Relaxed structures: MoSSe

Sheets with different numbers of (0001) layers were taken from layered MoSSe, stacked as in the bulk. Indices refer to the conventional cell of the ordered crystal (R3m). Each sheet stands free in vacuum, and its atoms and in-plane lattice relaxed.

A sheet of MoSSe (R3m), 4 layers, relaxed in PBE+D3(BJ):
12
Lattice="3.2172 0 0 -1.6086 2.7862 0 0 0 34.6422" pbc="T T F"
S 1.609 0.929 6.484
Mo 0 0 8.017
Se 1.609 0.929 9.723
S 0 0 12.628
Mo 0 1.857 14.156
Se 0 0 15.863
S 0 1.857 18.772
Mo 1.609 0.929 20.3
Se 0 1.857 22.007
S 1.609 0.929 24.923
Mo 0 0 26.451
Se 1.609 0.929 28.16
